Relaxed structures: MgIrAl2

One point defect at a time was put into MgIrAl2: Mg-on-Al antisite; Ir-on-Al antisite; Ir vacancy. The perfect cell has 32 atoms. Its lattice was held, and the atoms relaxed.

A neutral Mg-on-Al antisite in MgIrAl2 (Fm-3m), 32-atom cell, relaxed in PBE (VASP):
{"group": "F-43m", "cell": {"a": 12.418}, "sites": [["Al", "4b", 0, 0, 0.5], ["Al", "4c", 0.25, 0.25, 0.25], ["Al", "4d", 0.25, 0.25, 0.75], ["Al", "24f", 0, 0, 0.2497], ["Al", "24g", 0.0003, 0.25, 0.25], ["Ir", "16e", 0.1251, 0.1251, 0.6251], ["Ir", "16e", 0.1284, 0.1284, 0.1284], ["Mg", "4a", 0, 0, 0], ["Mg", "16e", 0.1251, 0.1251, 0.3749], ["Mg", "16e", 0.1256, 0.1256, 0.8744]]}

A neutral Ir-on-Al antisite in MgIrAl2 (Fm-3m), 32-atom cell, relaxed in PBE (VASP):
{"group": "R3m", "cell": {"a": 8.781, "c": 21.509}, "sites": [["Al", "3a", 0, 0, 0.1152], ["Al", "3a", 0, 0, 0.6195], ["Al", "3a", 0, 0, 0.8708], ["Al", "9b", 0.1706, 0.3413, 0.7133], ["Al", "9b", 0.1726, 0.3453, 0.2098], ["Al", "9b", 0.1727, 0.3454, 0.4633], ["Al", "9b", 0.179, 0.3579, 0.9595], ["Ir", "3a", 0, 0, 0.3532], ["Ir", "3a", 0, 0, 0.499], ["Ir", "3a", 0, 0, 0.997], ["Ir", "9b", 0.1694, 0.3388, 0.8357], ["Ir", "9b", 0.1789, 0.3577, 0.3361], ["Mg", "3a", 0, 0, 0.2339], ["Mg", "3a", 0, 0, 0.7418], ["Mg", "9b", 0.1728, 0.3456, 0.5901], ["Mg", "9b", 0.1836, 0.3672, 0.0838]]}

A neutral Ir vacancy in MgIrAl2 (Fm-3m), 32-atom cell, relaxed in PBE (VASP):
{"group": "R3m", "cell": {"a": 8.781, "c": 21.509}, "sites": [["Al", "3a", 0, 0, 0.0109], ["Al", "3a", 0, 0, 0.3831], ["Al", "3a", 0, 0, 0.6323], ["Al", "3a", 0, 0, 0.8809], ["Al", "9b", 0.0041, 0.5021, 0.1351], ["Al", "9b", 0.0134, 0.5067, 0.3874], ["Al", "9b", 0.1679, 0.3359, 0.2156], ["Al", "9b", 0.207, 0.414, 0.9556], ["Ir", "3a", 0, 0, 0.5078], ["Ir", "9b", 0.0156, 0.5078, 0.5094], ["Ir", "9b", 0.1677, 0.3354, 0.3427], ["Mg", "3a", 0, 0, 0.1559], ["Mg", "3a", 0, 0, 0.7603], ["Mg", "9b", 0.0065, 0.5032, 0.7531], ["Mg", "9b", 0.1736, 0.3473, 0.5971]]}
